CrAs2 (Cmc21)

CrAs2 was built from CrAs2 (C2/m) by relaxing it anew from a structure of space group Cmc21.

VASP relaxed the cell in r2SCAN, with PBE PAW potentials (Cr, As), a 450 eV cutoff, Gaussian smearing of 0.1 eV. That geometry also served for RPA@r2SCAN (VASP). A copy was also relaxed with PBEsol (VASP) and the machine-learned potential PET-OMat-S.

Computing times, on virtual CPUs of a shared Intel Xeon server
Method | k-points | One run
r2SCAN (VASP) | 8×8×5 | not given
r2SCAN (GPAW) | 8×8×5 | 4.6 min on 4 CPUs
PBEsol (VASP) | 8×8×5 | not given
rSCAN (VASP) | 8×8×5 | not given
OFR2 (VASP) | 8×8×5 | not given
HSE06 (VASP) | 10×10×6 | not given
RPA@r2SCAN (VASP) | n/a | not given
PET-OMat-S | n/a | under 1 s on 1 CPU
PBEsol+DMFT (w2dynamics) | 12×6×12 | not given
One run is the wall time to compute the 6-atom cell from scratch, at fixed geometry with those k-points, plus any analysis of its bands, orbitals and charges, which differs between methods. HSE06 (VASP) takes its exact exchange from every second k-point along each axis. The RPA's time for a cell covers about twenty starts of its program, on the primitive cell and several k-meshes, which count as one run. DMFT's k-points and times are for primitive cells, which can have fewer atoms, and one run covers its bands and all the iterations of its loop.

The properties listed below are for a state with no moment on Cr. The RPA's numerical error is about 5 meV per atom in a crystal with a clear gap and 15 in one without, or at times three times that, so it doesn't resolve smaller differences. Its formation energies count from magnetic elements whose own energies can be 0.1 to 0.2 eV per atom off.

The crystal is orthorhombic (Cmc21). Its primitive cell in extended XYZ format, in Å:
6
Lattice="1.54 -5.7114 0 1.54 5.7114 0 0 0 5.2207" pbc="T T T"
Cr 1.54 -4.607 2.623
Cr 1.54 4.607 0.012
As 1.54 -2.333 3.711
As 1.54 2.333 1.1
As 1.54 -0.715 1.904
As 1.54 0.715 4.514

Cr has 7 As at 2.47 to 2.52 Å.

Method | Formation energy (eV/atom) | Volume per atom (Å³) | Bulk modulus (GPa)
r2SCAN | 0.003 | 15.31 | n/a
PBEsol | −0.139 | 14.96 | n/a
RPA@r2SCAN | −0.143 | n/a | n/a
PET-OMat-S | −0.069 | 15.45 | 123

It has no band gap in r2SCAN. Dynamical mean-field theory (PBEsol+DMFT in w2dynamics; U = 4.5 eV and J = 0.7 eV on Cr d; a static U of 2 eV on As p) describes the paramagnet at 600 K. Such results depend on U and J, and some true Mott insulators stay metals. The paramagnet is a Fermi liquid. It has a mass enhancement of 1.5 and no large unscreened d moment.

At 0 K, PET-OMat-S finds no imaginary vibration in a supercell of 48 atoms. In r2SCAN another structure, of space group Pnnm, lies 240 meV/atom lower. In RPA@r2SCAN (VASP), at the r2SCAN geometry, another structure, of space group C2/m, lies 33 meV/atom lower.